Monoclinic AuBS2 from first principles

AuBS2 was built from CuBS2 (P21) by replacing Cu by Au.

Method
VASP relaxed the cell in r2SCAN, with PBE PAW potentials (B, S, Au), a 520 eV cutoff, Gaussian smearing of 0.02 eV. That geometry also served for the hybrid HSE06 (VASP). A copy was also relaxed with PBEsol (VASP).

Computing times, on virtual CPUs of a shared AMD EPYC server
Method | k-points | One run
r2SCAN (VASP) | 6×5×4 | not given
PBEsol (VASP) | 6×5×4 | not given
TASK (GPAW) | 6×5×4 | 2.1 min on 4 CPUs
mBJ (VASP) | 6×5×4 | not given
PBE0 (Quantum ESPRESSO) | 3×3×2 | not given
HSE06 (VASP) | 3×3×2 | not given
One run is the wall time to compute the 8-atom cell from scratch, at fixed geometry with those k-points, plus any analysis of its bands, orbitals and charges, which differs between methods.

The formation energy's elemental references include the S8 molecule.

Structure
The crystal is monoclinic (P21). Its primitive cell in extended XYZ format, in Å:
8
Lattice="-0.1141 0 -4.3533 0 4.7954 0 6.9534 0 0.1168" pbc="T T T"
B 4.388 0.894 -0.144
B 2.452 3.291 -4.093
S 2.852 1.78 -0.795
S 3.988 4.177 -3.441
S 5.901 1.132 -1.185
S 0.939 3.53 -3.052
Au 1.091 4.615 -0.835
Au 5.748 2.217 -3.402

Properties
Property | r2SCAN | HSE06 | PBEsol
Band gap (eV) | 0.98 | 1.61 | 0.75
Formation energy (eV/atom) | −0.191 | n/a | −0.158
Volume per atom (Å³) | 18.14 | n/a | 17.42
Bulk modulus (GPa) | 55 | n/a | 66
Harmonic-mean electron mass (m_e) | 0.613 | n/a | n/a
Harmonic-mean hole mass (m_e) | 0.67 | n/a | 0.68

In r2SCAN the gap is direct; the valence edge is mainly S p and Au d. PBE0 typically makes a semiconductor's gap 0.5 eV too wide. The hybrid PBE0 in the program Quantum ESPRESSO disagrees on the band gap, giving 2.28 eV.

Stability
At 0 K, PBEsol finds no imaginary vibration at the zone centre.